Crystal record: WHf2SSe5 (P3m1)

This crystal was built from MoSn2SSe5 (P3m1; itself made from SnSe2 by substitution) by replacing Sn by Hf, then replacing Mo by W.

The geometry is from r2SCAN+rVV10 (our DFT code, 500 eV cutoff) under symmetry constraints. Values from rVV10 (our DFT code) follow a separate relaxation.

Computing times, on virtual CPUs of a shared Intel Xeon (Granite Rapids) server
Method | k-points | One run
r2SCAN+rVV10 (our DFT code) | 10×10×2 | 2.3 min on 2 CPUs
r2SCAN+rVV10 (VASP) | 10×10×2 | not given
rVV10 (our DFT code) | 10×10×2 | 3.5 min on 1 CPU
r2SCAN (GPAW) | 10×10×2 | not given
HSE06 (VASP) | 6×6×1 | not given
One run is the wall time to compute the 9-atom cell from scratch, at fixed geometry with those k-points, plus any analysis of its bands, orbitals and charges, which differs between methods.

A machine-learned potential finds that this structure, once disturbed, distorts and gains at least 53 meV per atom. The formation energy's elemental references include the S8 molecule. The density of states is a broadened average over interpolated bands, and can be 20% or more from the value at the Fermi level itself.

The crystal is trigonal (P3m1). Its primitive cell in POSCAR format:
WHf2SSe5
1.0
3.6123 0 0
-1.8061 3.1283 0
0 0 18.3883
S Se W Hf
1 5 1 2
Direct
0.6667 0.3333 0.5861
0.6667 0.3333 0.2453
0.3333 0.6667 0.0821
0.3333 0.6667 0.4212
0.6667 0.3333 0.9164
0.3333 0.6667 0.7527
0 0 0.9993
0 0 0.3334
0 0 0.6634

Method | Formation energy (eV/atom) | Volume per atom (Å³) | Density of states at E_F (states/eV per atom)
r2SCAN+rVV10 | −1.141 | 23.09 | 0.21
rVV10 | −0.948 | 23.71 | 0.25

It has no band gap in r2SCAN+rVV10, and the states at the Fermi level are mainly W d and Hf d.